Relaxed structures: CeFe2Ge2

In CeFe2Ge2, a fraction x of the Fe atoms was replaced by Mn. Every composition used one cell of 10 atoms with 4 of these sites, and the atoms and the lattice relaxed.

CeFe2Ge2 (I4/mmm), relaxed in PBEsol (VASP):
{"group": "I4/mmm", "cell": {"a": 4.036, "c": 9.693}, "sites": [["Ce", "2a", 0, 0, 0], ["Fe", "4d", 0, 0.5, 0.25], ["Ge", "4e", 0, 0, 0.366]]}
